Relaxed structures: SrAgNiAs2

Biaxial strain was applied to SrAgNiAs2 in the (001) plane. Positive strain is tensile. The atoms and the rest of the lattice relaxed, so that the only stress is the imposed one.

SrAgNiAs2 (I-4m2), -1% biaxial strain in the (001) plane, relaxed in PBEsol:
{"group": "I-4m2", "cell": {"a": 4.212, "c": 10.724}, "sites": [["Ag", "2d", 0, 0.5, 0.75], ["As", "4e", 0, 0, 0.3782], ["Ni", "2c", 0, 0.5, 0.25], ["Sr", "2a", 0, 0, 0]]}

SrAgNiAs2 (I-4m2), +1% biaxial strain in the (001) plane, relaxed in PBEsol:
{"group": "I-4m2", "cell": {"a": 4.297, "c": 10.444}, "sites": [["Ag", "2d", 0, 0.5, 0.75], ["As", "4e", 0, 0, 0.3767], ["Ni", "2c", 0, 0.5, 0.25], ["Sr", "2a", 0, 0, 0]]}

SrAgNiAs2 (I-4m2), +2% biaxial strain in the (001) plane, relaxed in PBEsol:
{"group": "I-4m2", "cell": {"a": 4.34, "c": 10.335}, "sites": [["Ag", "2d", 0, 0.5, 0.75], ["As", "4e", 0, 0, 0.3756], ["Ni", "2c", 0, 0.5, 0.25], ["Sr", "2a", 0, 0, 0]]}

SrAgNiAs2 (I-4m2), +2% biaxial strain in the (001) plane, other dimensions held, relaxed in PBEsol:
{"group": "I-4m2", "cell": {"a": 4.34, "c": 10.574}, "sites": [["Ag", "2d", 0, 0.5, 0.75], ["As", "4e", 0, 0, 0.3757], ["Ni", "2c", 0, 0.5, 0.25], ["Sr", "2a", 0, 0, 0]]}
